Relaxed structures: Co9Ag2Cu

Shear strain was applied to Co9Ag2Cu between [100] and [010]. The strain is the decrease of the right angle between them, in hundredths of a radian. Indices refer to the conventional cell of the ordered crystal (Pm). Only the atoms relaxed in the strained cells.

Co9Ag2Cu (Pm), +1.5% shear strain between [100] and [010], spin-polarized, relaxed in PBEsol:
12
Lattice="6.0076 0.0451 0.0001 0.0191 2.5459 0 -2.5599 -0.0192 9.0737" pbc="T T T"
Cu 4.869 2.579 0.112
Ag 2.854 1.312 1.198
Co 0.421 1.256 1.685
Ag 4.488 0.039 2.912
Co 1.771 2.548 3.398
Co 0.074 1.278 4.496
Co 3.354 1.292 4.901
Co 1.541 0.014 5.867
Co -0.973 2.534 6.276
Co 3.166 1.304 7.256
Co 0.586 1.271 7.679
Co -1.349 0.003 8.663

Co9Ag2Cu (Pm), +3% shear strain between [100] and [010], spin-polarized, relaxed in PBEsol:
12
Lattice="6.0076 0.0901 0.0001 0.0382 2.5459 0 -2.5599 -0.0384 9.0737" pbc="T T T"
Cu 4.889 2.611 0.114
Ag 2.863 1.35 1.197
Co 0.432 1.239 1.688
Ag 4.486 0.078 2.91
Co 1.791 2.55 3.4
Co 0.082 1.284 4.495
Co 3.364 1.312 4.902
Co 1.54 0.029 5.866
Co -0.953 2.523 6.276
Co 3.174 1.335 7.255
Co 0.597 1.269 7.679
Co -1.35 0.006 8.662

Co9Ag2Cu (Pm), +4.5% shear strain between [100] and [010], spin-polarized, relaxed in PBEsol:
12
Lattice="6.0076 0.1352 0.0001 0.0573 2.5459 0 -2.5599 -0.0576 9.0737" pbc="T T T"
Cu 4.911 2.644 0.118
Ag 2.871 1.39 1.194
Co 0.443 1.221 1.692
Ag 4.483 0.117 2.907
Co 1.811 2.552 3.403
Co 0.089 1.29 4.492
Co 3.375 1.331 4.903
Co 1.537 0.044 5.864
Co -0.933 2.511 6.278
Co 3.181 1.366 7.254
Co 0.609 1.266 7.68
Co -1.349 0.01 8.659
